Relaxed structures: ZnS

A uniaxial stress strained ZnS along [1-100]. Positive strain is tensile. The atoms and the rest of the lattice relaxed, so that the only stress is the imposed one.

ZnS (P63mc), -1.5% uniaxial strain along [1-100], relaxed in r2SCAN (VASP):
{"group": "Cmc2_1", "cell": {"a": 3.829, "b": 6.491, "c": 6.258}, "sites": [["S", "4a", 0, 0.3316, 0.6262], ["Zn", "4a", 0, 0.3317, 0.999]]}

ZnS (P63mc), -1.5% uniaxial strain along [1-100], relaxed in PBEsol (Quantum ESPRESSO):
{"group": "Cmc2_1", "cell": {"a": 3.803, "b": 6.447, "c": 6.219}, "sites": [["S", "4a", 0, 0.3302, 0.6262], ["Zn", "4a", 0, 0.3334, 0.999]]}

ZnS (P63mc), -1.5% uniaxial strain along [1-100], relaxed in WC (GPAW):
{"group": "Cmc2_1", "cell": {"a": 3.805, "b": 6.451, "c": 6.224}, "sites": [["S", "4a", 0, 0.3302, 0.6262], ["Zn", "4a", 0, 0.3334, 0.999]]}

ZnS (P63mc), -3% uniaxial strain along [1-100], relaxed in r2SCAN (VASP):
{"group": "Cmc2_1", "cell": {"a": 3.855, "b": 6.392, "c": 6.271}, "sites": [["S", "4a", 0, 0.328, 0.6268], ["Zn", "4a", 0, 0.3323, 0.9984]]}

ZnS (P63mc), -3% uniaxial strain along [1-100], relaxed in WC (GPAW):
{"group": "Cmc2_1", "cell": {"a": 3.831, "b": 6.353, "c": 6.239}, "sites": [["S", "4a", 0, 0.3269, 0.6269], ["Zn", "4a", 0, 0.3335, 0.9983]]}

ZnS (P63mc), -4.5% uniaxial strain along [1-100], relaxed in r2SCAN (VASP):
{"group": "Cmc2_1", "cell": {"a": 3.882, "b": 6.293, "c": 6.283}, "sites": [["S", "4a", 0, 0.3236, 0.6274], ["Zn", "4a", 0, 0.3333, 0.9978]]}

ZnS (P63mc), -4.5% uniaxial strain along [1-100], relaxed in PBEsol (Quantum ESPRESSO):
{"group": "Cmc2_1", "cell": {"a": 3.856, "b": 6.25, "c": 6.246}, "sites": [["S", "4a", 0, 0.323, 0.6276], ["Zn", "4a", 0, 0.3338, 0.9976]]}

ZnS (P63mc), -4.5% uniaxial strain along [1-100], relaxed in WC (GPAW):
{"group": "Cmc2_1", "cell": {"a": 3.859, "b": 6.255, "c": 6.251}, "sites": [["S", "4a", 0, 0.323, 0.6276], ["Zn", "4a", 0, 0.3338, 0.9976]]}

ZnS (P63mc), -4.5% uniaxial strain along [1-100], other dimensions held, relaxed in r2SCAN (VASP):
{"group": "Cmc2_1", "cell": {"a": 3.805, "b": 6.293, "c": 6.245}, "sites": [["S", "4a", 0, 0.3256, 0.628], ["Zn", "4a", 0, 0.3343, 0.9972]]}

ZnS (P63mc), -4.5% uniaxial strain along [1-100], other dimensions held, relaxed in PBEsol (Quantum ESPRESSO):
{"group": "Cmc2_1", "cell": {"a": 3.779, "b": 6.25, "c": 6.203}, "sites": [["S", "4a", 0, 0.326, 0.628], ["Zn", "4a", 0, 0.3336, 0.9972]]}

ZnS (P63mc), -4.5% uniaxial strain along [1-100], other dimensions held, relaxed in WC (GPAW):
{"group": "Cmc2_1", "cell": {"a": 3.781, "b": 6.255, "c": 6.207}, "sites": [["S", "4a", 0, 0.3259, 0.628], ["Zn", "4a", 0, 0.3337, 0.9972]]}
